Crystal record: ZrTi2N3 (P4/mmm)

The starting structure is that of TiN (Fm-3m), with 1/3 of the Ti replaced by Zr in one ordered arrangement.

Method
Our DFT code relaxed the cell in r2SCAN, with our DFT code's soft PAW datasets, plane waves to 500 eV, Gaussian smearing of 0.1 eV. That geometry also served for the hybrid HSE06 (our DFT code). A copy was also relaxed with PBEsol (our DFT code) and the machine-learned potential PET-OMat-S.

Computing times, on virtual CPUs of a shared AMD EPYC server
Method | k-points | One run
r2SCAN (our DFT code) | 11×11×3 | 39 s on 1 CPU
r2SCAN (GPAW) | 11×11×3 | not given
PBEsol (our DFT code) | 11×11×3 | 22 s on 1 CPU
r2SCAN+SOC (VASP) | 11×11×3 | not given
r2SCAN+rVV10 (our DFT code) | 11×11×3 | 24 s on 1 CPU
HSE06 (our DFT code) | 10×10×3 | 34 s on 6 CPUs
HSE06 (VASP) | 6×6×2 | not given
PET-OMat-S | n/a | under 1 s on 1 CPU
PBEsol+DMFT (w2dynamics) | 12×12×4 | not given
One run is the wall time to compute the 12-atom cell from scratch, at fixed geometry with those k-points, plus any analysis of its bands, orbitals and charges, which differs between methods. DMFT's k-points and times are for primitive cells, which can have fewer atoms, and one run covers its bands and all the iterations of its loop.

HSE06 tends to make a metal's bands too wide and its moments too large, so a GGA is often nearer to measurement. The density of states is a broadened average over interpolated bands, and can be 20% or more from the value at the Fermi level itself.

Properties
Property | r2SCAN | HSE06 | PBEsol | PET-OMat-S
Formation energy (eV/atom) | −1.881 | n/a | −1.857 | −1.737
Volume per atom (Å³) | 10.49 | n/a | 10.26 | 10.60
Bulk modulus (GPa) | n/a | n/a | 277 | 256
Density of states within 0.4 eV of E_F (states/eV per atom) | 0.40 | 0.32 | 0.40 | n/a
Shear modulus (GPa) | n/a | n/a | 181 | 142
Debye temperature from elasticity (K) | n/a | n/a | 821 | 734
Highest phonon at Γ (cm⁻¹) | n/a | n/a | 611 | 580

It has no band gap in r2SCAN, and the states at the Fermi level are mainly Ti d. It has none in HSE06 either. Dynamical mean-field theory (PBEsol+DMFT in w2dynamics; U = 4.6 eV and J = 0.57 eV on Ti d; a static U of 6 eV on N p) describes the paramagnet at 600 K. Such results depend on U and J, and some true Mott insulators stay metals. The paramagnet is a Fermi liquid. It has a mass enhancement of 1.2 and no large unscreened d moment.

Stability
At 0 K, PBEsol finds no imaginary vibration at the zone centre.

Structure
The crystal is tetragonal (P4/mmm). Its primitive cell in fractional coordinates:
a, b, c = 3.099, 3.099, 13.103 Å; α, β, γ = 90°, 90°, 90°
N 0 0 0.8282
N 0.5 0.5 0
N 0 0 0.1718
N 0.5 0.5 0.3399
N 0 0 0.5
N 0.5 0.5 0.6601
Ti 0 0 0.6544
Ti 0 0 0
Ti 0 0 0.3456
Ti 0.5 0.5 0.5
Zr 0.5 0.5 0.8311
Zr 0.5 0.5 0.1689